Relaxed structures: Ta2Mo3C5

The amount of O in Ta2Mo3C5 was varied, by putting it in place of one C atom (site 3 of 3) in cells of 30 and 10 atoms. In each cell the atoms and the lattice relaxed.

O substituting for C (site 3 of 3) in Ta2Mo3C5 (P-6m2), 6.67% O, relaxed in PBEsol (VASP):
{"group": "P-62m", "cell": {"a": 5.086, "c": 14.202}, "sites": [["C", "2d", "1/3", "2/3", 0.5], ["C", "2e", 0, 0, 0.0965], ["C", "2e", 0, 0, 0.3065], ["C", "4h", "1/3", "2/3", 0.0962], ["C", "4h", "1/3", "2/3", 0.3063], ["Mo", "3f", 0, 0.3333, 0], ["Mo", "6i", 0, 0.3372, 0.4002], ["O", "1b", 0, 0, 0.5], ["Ta", "6i", 0, 0.3334, 0.1996]]}

O substituting for C (site 3 of 3) in Ta2Mo3C5 (P-6m2), 20% O, relaxed in PBEsol (VASP):
10
Lattice="2.9318 0 0 -1.4659 2.5391 0 0 0 14.326" pbc="T T T"
Mo 1.466 0.846 0
C 0 1.693 1.375
Ta 1.466 0.846 2.837
C 0 1.693 4.386
Mo 1.466 0.846 5.688
O 0 1.693 7.163
Mo 1.466 0.846 8.638
C 0 1.693 9.94
Ta 1.466 0.846 11.488
C 0 1.693 12.951
